Relaxed structures: InBi

In InBi, every In atom was replaced by Ga or Tl. Each began in the structure of InBi, and the atoms and the lattice relaxed within its symmetry.

InBi (P4/nmm), relaxed in r2SCAN (GPAW) (doubtful: it relaxed to a cell whose proportions differ from the given one's by over 8%):
{"group": "P4/nmm", "origin": 2, "cell": {"a": 4.837, "c": 5.387}, "sites": [["Bi", "2c", 0.25, 0.25, 0.6462], ["In", "2a", 0.25, 0.75, 0]]}

GaBi (P4/nmm), relaxed in PBEsol (VASP):
{"group": "P4/nmm", "origin": 2, "cell": {"a": 4.669, "c": 4.705}, "sites": [["Bi", "2c", 0.25, 0.25, 0.6162], ["Ga", "2a", 0.25, 0.75, 0]]}

TlBi (P4/mmm), relaxed in PBEsol (VASP):
{"group": "P4/mmm", "cell": {"a": 3.406, "c": 5.165}, "sites": [["Bi", "1d", 0.5, 0.5, 0.5], ["Tl", "1a", 0, 0, 0]]}

TlBi (P4/mmm), relaxed in r2SCAN (GPAW) (doubtful: it relaxed to a cell whose proportions differ from the given one's by over 8%):
{"group": "P4/mmm", "cell": {"a": 3.384, "c": 5.551}, "sites": [["Bi", "1d", 0.5, 0.5, 0.5], ["Tl", "1a", 0, 0, 0]]}

TlBi (P4/mmm), relaxed in r2SCAN-L (VASP):
{"group": "P4/mmm", "cell": {"a": 3.414, "c": 5.584}, "sites": [["Bi", "1d", 0.5, 0.5, 0.5], ["Tl", "1a", 0, 0, 0]]}

GaBi (P4/nmm), held on the lattice of InBi, relaxed in PBEsol (VASP):
{"group": "P4/nmm", "origin": 2, "cell": {"a": 4.897, "c": 4.871}, "sites": [["Bi", "2c", 0.25, 0.25, 0.6377], ["Ga", "2a", 0.25, 0.75, 0]]}

GaBi (P4/nmm), held on the lattice of InBi, relaxed in r2SCAN (GPAW) (doubtful: it relaxed to a cell whose proportions differ from the given one's by over 8%):
{"group": "P4/nmm", "origin": 2, "cell": {"a": 4.837, "c": 5.388}, "sites": [["Bi", "2c", 0.25, 0.25, 0.6873], ["Ga", "2a", 0.25, 0.75, 0]]}

GaBi (P4/nmm), held on the lattice of InBi, relaxed in r2SCAN-L (VASP):
{"group": "P4/nmm", "origin": 2, "cell": {"a": 4.926, "c": 5.238}, "sites": [["Bi", "2c", 0.25, 0.25, 0.6754], ["Ga", "2a", 0.25, 0.75, 0]]}
